Au2PbPAs (Amm2)

This crystal was derived from Au2PbPSb (Amm2; itself made from Au2PbP2 by substitution) by replacing Sb by As.

Method
We optimised the atoms and lattice with plane-wave PBE in Quantum ESPRESSO, keeping the symmetry. For comparison we relaxed it with the machine-learned potential SevenNet-0.

Computing times, on virtual CPUs of a shared server
Method | k-points | One run
PBE (Quantum ESPRESSO) | 3×9×9 | 4.9 min on 8 CPUs
SevenNet-0 | n/a | under 1 s on 1 CPU
One run is the wall time to compute the 10-atom cell from scratch, at fixed geometry with those k-points, plus any analysis of its bands, orbitals and charges, which differs between methods.

The density of states is a broadened average over interpolated bands, and can be 20% or more from the value at the Fermi level itself. The formation energy's elemental references include orthorhombic P.

Structure
{"space_group": "Amm2 (No. 38)", "abc_angstrom": [11.641, 3.414, 11.794], "angles": [90, 90, 90], "sites": [["P", "4c", 0.3008, 0, 0.1987], ["As", "4c", 0.2088, 0, 0.8003], ["Au", "4c", 0.255, 0, 0.0053], ["Au", "2b", 0.5, 0, 0.2224], ["Au", "2a", 0, 0, 0.7725], ["Pb", "2b", 0.5, 0, 0.4749], ["Pb", "2a", 0, 0, 0.5218]]}

Properties
Formation energy (eV/atom): PBE gives −0.068, SevenNet-0 gives −0.081
Volume per atom (Å³): PBE gives 23.44, SevenNet-0 gives 23.98
Density of states at E_F (states/eV per atom): PBE gives 0.36

It has no band gap in PBE. Local-orbital PBEsol in the program SIESTA disagrees on the formation energy, giving 0.054 eV/atom.

Stability
At 0 K, SevenNet-0 finds it unstable, with imaginary vibration at the zone centre (down to 39i cm⁻¹).